Crystal record: CoPSe (Pca21)

The starting structure is a calculated one from the Alexandria database (agm002232849).

The geometry is from HSE06 (our DFT code, 420 eV cutoff) under symmetry constraints. Values from r2SCAN (our DFT code), the machine-learned potential MACE-MPA-0 and r2SCAN+rVV10 (our DFT code) follow a separate relaxation.

Computing times, on virtual CPUs of a shared AMD EPYC server
Method | k-points | One run
HSE06 (our DFT code) | 5×5×5 | 81 s on 4 CPUs
HSE06 (VASP) | 3×3×3 | not given
r2SCAN (our DFT code) | 5×5×5 | 76 s on 1 CPU
r2SCAN+rVV10 (our DFT code) | 5×5×5 | 52 s on 1 CPU
TM (VASP) | 5×5×5 | not given
HISS (our DFT code) | 3×3×3 | 1.9 min on 1 CPU
MACE-MPA-0 | n/a | under 1 s on 1 CPU
One run is the wall time to compute the 12-atom cell from scratch, at fixed geometry with those k-points, plus any analysis of its bands, orbitals and charges, which differs between methods. Semilocal runs correct the energies, forces and stresses of HSE06 (VASP) and HISS (our DFT code) for a coarse k-mesh, and a single run's time leaves them out.

The properties listed below are for a state with no moment on Co. The formation energy's elemental references include orthorhombic P.

Property | HSE06 | r2SCAN | MACE-MPA-0 | r2SCAN+rVV10
Band gap (eV) | 1.75 | 1.06 | n/a | 1.06
Formation energy (eV/atom) | −0.484 | −0.465 | −0.449 | −0.497
Volume per atom (Å³) | 14.36 | 14.52 | 14.80 | 14.39
Bulk modulus (GPa) | n/a | n/a | 148 | n/a
Harmonic-mean electron mass (m_e) | n/a | 1.493 | n/a | 1.473
Shear modulus (GPa) | n/a | n/a | 100 | n/a

In HSE06 the gap is indirect.

A sample of this composition has been made, with a cell that fits Pbca (quoted by Materials Cloud (n.d.)).

At 0 K, PBEsol in our DFT code finds no imaginary vibration at the zone centre.

data_CoPSe
_symmetry_space_group_name_H-M 'Pca21'
_symmetry_Int_Tables_number 29
_cell_length_a 5.556
_cell_length_b 5.59
_cell_length_c 5.549
_cell_angle_alpha 90
_cell_angle_beta 90
_cell_angle_gamma 90
loop_
_atom_site_label
_atom_site_fract_x
_atom_site_fract_y
_atom_site_fract_z
P1 0.1199 0.1232 0.3756
Co1 0.4895 0.2363 0.4993
Se1 0.1165 0.6381 0.1117

Co has 3 P at 2.24 to 2.27 and 3 Se at 2.37 to 2.40 Å.